Relaxed structures: InGaAsP

In InGaAsP, every P atom was replaced by N or Sb. Each began in the structure of InGaAsP, and the atoms and the lattice relaxed within its symmetry.

InGaSbAs (I212121), relaxed in PBEsol (Quantum ESPRESSO):
{"group": "I2_12_12_1", "cell": {"a": 6.078, "b": 6.086, "c": 12.206}, "sites": [["As", "4c", 0, 0.25, 0.3847], ["Ga", "4b", 0.25, 0.0236, 0.5], ["In", "4a", 0.2263, 0.5, 0.25], ["Sb", "4c", 0, 0.25, 0.8837]]}
